Relaxed structures: ZrTaC2

In ZrTaC2, one Zr atom in 8 was replaced by Ti, V or Hf. All runs used one cell of 32 atoms, in which the atoms and the lattice relaxed.

ZrTaC2 (R-3m), relaxed in HSE06:
{"group": "R-3m", "cell": {"a": 3.225, "c": 31.643}, "sites": [["C", "3a", 0, 0, 0], ["C", "3b", 0, 0, 0.5], ["C", "6c", 0, 0, 0.2459], ["Ta", "6c", 0, 0, 0.1268], ["Zr", "6c", 0, 0, 0.3763]]}

Ti substituting for Zr in ZrTaC2 (R-3m), 1 in 8, relaxed in r2SCAN:
{"group": "R3m", "cell": {"a": 6.445, "c": 31.639}, "sites": [["C", "3a", 0, 0, 0.2459], ["C", "3a", 0, 0, 0.5002], ["C", "3a", 0, 0, 0.7542], ["C", "3a", 0, 0, 0.9999], ["C", "9b", 0.0009, 0.5004, 0.5003], ["C", "9b", 0.0069, 0.5034, 0.2467], ["C", "9b", 0.167, 0.334, 0.0874], ["C", "9b", 0.1706, 0.3411, 0.3321], ["Ta", "3a", 0, 0, 0.1269], ["Ta", "3a", 0, 0, 0.8733], ["Ta", "9b", 0.0004, 0.5002, 0.1267], ["Ta", "9b", 0.168, 0.3361, 0.2073], ["Ti", "3a", 0, 0, 0.6249], ["Zr", "3a", 0, 0, 0.3756], ["Zr", "9b", 0.0004, 0.5002, 0.6234], ["Zr", "9b", 0.0006, 0.5003, 0.3758]]}

Ti substituting for Zr in ZrTaC2 (R-3m), 1 in 8, relaxed in PBEsol:
{"group": "R3m", "cell": {"a": 6.4, "c": 31.429}, "sites": [["C", "3a", 0, 0, 0.2539], ["C", "3a", 0, 0, 0.5001], ["C", "3a", 0, 0, 0.746], ["C", "3a", 0, 0, 0.9998], ["C", "9b", 0.0006, 0.5003, 0.7462], ["C", "9b", 0.0079, 0.504, 0.5013], ["C", "9b", 0.1671, 0.3341, 0.333], ["C", "9b", 0.1702, 0.3403, 0.5864], ["Ta", "3a", 0, 0, 0.3732], ["Ta", "3a", 0, 0, 0.6263], ["Ta", "9b", 0.0023, 0.5012, 0.626], ["Ta", "9b", 0.1668, 0.3336, 0.7067], ["Ti", "3a", 0, 0, 0.8754], ["Zr", "3a", 0, 0, 0.1245], ["Zr", "9b", 0.1668, 0.3336, 0.2098], ["Zr", "9b", 0.167, 0.334, 0.4575]]}

Ti substituting for Zr in ZrTaC2 (R-3m), 1 in 8, relaxed in HSE06:
{"group": "R3m", "cell": {"a": 6.421, "c": 31.505}, "sites": [["C", "3a", 0, 0, 0.0002], ["C", "3a", 0, 0, 0.254], ["C", "3a", 0, 0, 0.4999], ["C", "3a", 0, 0, 0.7461], ["C", "9b", 0.0009, 0.5005, 0.0003], ["C", "9b", 0.0072, 0.5036, 0.747], ["C", "9b", 0.1671, 0.3341, 0.5871], ["C", "9b", 0.1708, 0.3416, 0.832], ["Ta", "3a", 0, 0, 0.3734], ["Ta", "3a", 0, 0, 0.6269], ["Ta", "9b", 0.0003, 0.5002, 0.6267], ["Ta", "9b", 0.1679, 0.3358, 0.7073], ["Ti", "3a", 0, 0, 0.1249], ["Zr", "3a", 0, 0, 0.8755], ["Zr", "9b", 0.0004, 0.5002, 0.1235], ["Zr", "9b", 0.0006, 0.5003, 0.8758]]}

V substituting for Zr in ZrTaC2 (R-3m), 1 in 8, relaxed in r2SCAN:
{"group": "R3m", "cell": {"a": 6.431, "c": 31.613}, "sites": [["C", "3a", 0, 0, 0.2539], ["C", "3a", 0, 0, 0.5002], ["C", "3a", 0, 0, 0.7459], ["C", "3a", 0, 0, 0.9999], ["C", "9b", 0.0011, 0.5006, 0.7461], ["C", "9b", 0.015, 0.5075, 0.5019], ["C", "9b", 0.1673, 0.3345, 0.3329], ["C", "9b", 0.1706, 0.3412, 0.5864], ["Ta", "3a", 0, 0, 0.373], ["Ta", "3a", 0, 0, 0.627], ["Ta", "9b", 0.0043, 0.5021, 0.6257], ["Ta", "9b", 0.1672, 0.3344, 0.7068], ["V", "3a", 0, 0, 0.8714], ["Zr", "3a", 0, 0, 0.1252], ["Zr", "9b", 0.1667, 0.3335, 0.4575], ["Zr", "9b", 0.1675, 0.3349, 0.2104]]}

V substituting for Zr in ZrTaC2 (R-3m), 1 in 8, relaxed in PBEsol:
{"group": "R3m", "cell": {"a": 6.386, "c": 31.391}, "sites": [["C", "3a", 0, 0, 0.0002], ["C", "3a", 0, 0, 0.2538], ["C", "3a", 0, 0, 0.4998], ["C", "3a", 0, 0, 0.7462], ["C", "9b", 0.0012, 0.5006, 0.0005], ["C", "9b", 0.0089, 0.5045, 0.7474], ["C", "9b", 0.1672, 0.3343, 0.587], ["C", "9b", 0.174, 0.348, 0.8313], ["Ta", "3a", 0, 0, 0.3736], ["Ta", "3a", 0, 0, 0.6268], ["Ta", "9b", 0.0009, 0.5004, 0.6265], ["Ta", "9b", 0.1684, 0.3369, 0.7076], ["V", "3a", 0, 0, 0.1275], ["Zr", "3a", 0, 0, 0.8747], ["Zr", "9b", 0.0004, 0.5002, 0.8758], ["Zr", "9b", 0.0012, 0.5006, 0.1231]]}

V substituting for Zr in ZrTaC2 (R-3m), 1 in 8, relaxed in HSE06:
{"group": "R3m", "cell": {"a": 6.404, "c": 31.475}, "sites": [["C", "3a", 0, 0, 0.2537], ["C", "3a", 0, 0, 0.5002], ["C", "3a", 0, 0, 0.7462], ["C", "3a", 0, 0, 0.9999], ["C", "9b", 0.0013, 0.5006, 0.7464], ["C", "9b", 0.0171, 0.5085, 0.5021], ["C", "9b", 0.1673, 0.3347, 0.3329], ["C", "9b", 0.1708, 0.3415, 0.5861], ["Ta", "3a", 0, 0, 0.3732], ["Ta", "3a", 0, 0, 0.6268], ["Ta", "9b", 0.0039, 0.502, 0.6257], ["Ta", "9b", 0.1672, 0.3343, 0.7068], ["V", "3a", 0, 0, 0.871], ["Zr", "3a", 0, 0, 0.1252], ["Zr", "9b", 0, 0.5, 0.1241], ["Zr", "9b", 0.1676, 0.3352, 0.2105]]}

Hf substituting for Zr in ZrTaC2 (R-3m), 1 in 8, relaxed in r2SCAN:
{"group": "R3m", "cell": {"a": 6.468, "c": 31.739}, "sites": [["C", "3a", 0, 0, 0.2543], ["C", "3a", 0, 0, 0.5], ["C", "3a", 0, 0, 0.7456], ["C", "3a", 0, 0, 0], ["C", "9b", 0.0002, 0.5001, 0.7457], ["C", "9b", 0.0018, 0.5009, 0.5003], ["C", "9b", 0.1668, 0.3336, 0.3332], ["C", "9b", 0.1678, 0.3355, 0.5874], ["Hf", "3a", 0, 0, 0.8762], ["Ta", "3a", 0, 0, 0.3731], ["Ta", "3a", 0, 0, 0.6268], ["Ta", "9b", 0.0002, 0.5001, 0.6267], ["Ta", "9b", 0.1667, 0.3333, 0.7066], ["Zr", "3a", 0, 0, 0.1239], ["Zr", "9b", "1/6", 0.3333, 0.4571], ["Zr", "9b", 0.1667, 0.3334, 0.2097]]}

Hf substituting for Zr in ZrTaC2 (R-3m), 1 in 8, relaxed in PBEsol:
{"group": "R3m", "cell": {"a": 6.423, "c": 31.535}, "sites": [["C", "3a", 0, 0, 0.2542], ["C", "3a", 0, 0, 0.5], ["C", "3a", 0, 0, 0.7458], ["C", "3a", 0, 0, 0], ["C", "9b", 0.0002, 0.5001, 0.7459], ["C", "9b", 0.0016, 0.5008, 0.5003], ["C", "9b", 0.1668, 0.3336, 0.3333], ["C", "9b", 0.1676, 0.3352, 0.5872], ["Hf", "3a", 0, 0, 0.8762], ["Ta", "3a", 0, 0, 0.3733], ["Ta", "3a", 0, 0, 0.6266], ["Ta", "9b", 0, 0.5, 0.3733], ["Ta", "9b", 0.0002, 0.5001, 0.6266], ["Zr", "3a", 0, 0, 0.1239], ["Zr", "9b", 0.1667, 0.3333, 0.2097], ["Zr", "9b", 0.1667, 0.3333, 0.4571]]}

Hf substituting for Zr in ZrTaC2 (R-3m), 1 in 8, relaxed in HSE06:
{"group": "R3m", "cell": {"a": 6.446, "c": 31.618}, "sites": [["C", "3a", 0, 0, 0.2541], ["C", "3a", 0, 0, 0.5], ["C", "3a", 0, 0, 0.7459], ["C", "3a", 0, 0, 0], ["C", "9b", 0.0002, 0.5001, 0.7459], ["C", "9b", 0.0012, 0.5006, 0.5002], ["C", "9b", 0.1668, 0.3336, 0.3333], ["C", "9b", 0.1674, 0.3349, 0.5872], ["Hf", "3a", 0, 0, 0.8762], ["Ta", "3a", 0, 0, 0.3732], ["Ta", "3a", 0, 0, 0.6267], ["Ta", "9b", 0, 0.5, 0.3733], ["Ta", "9b", 0.0001, 0.5001, 0.6267], ["Zr", "3a", 0, 0, 0.1239], ["Zr", "9b", 0, 0.5, 0.8763], ["Zr", "9b", 0, 0.5, 0.1237]]}
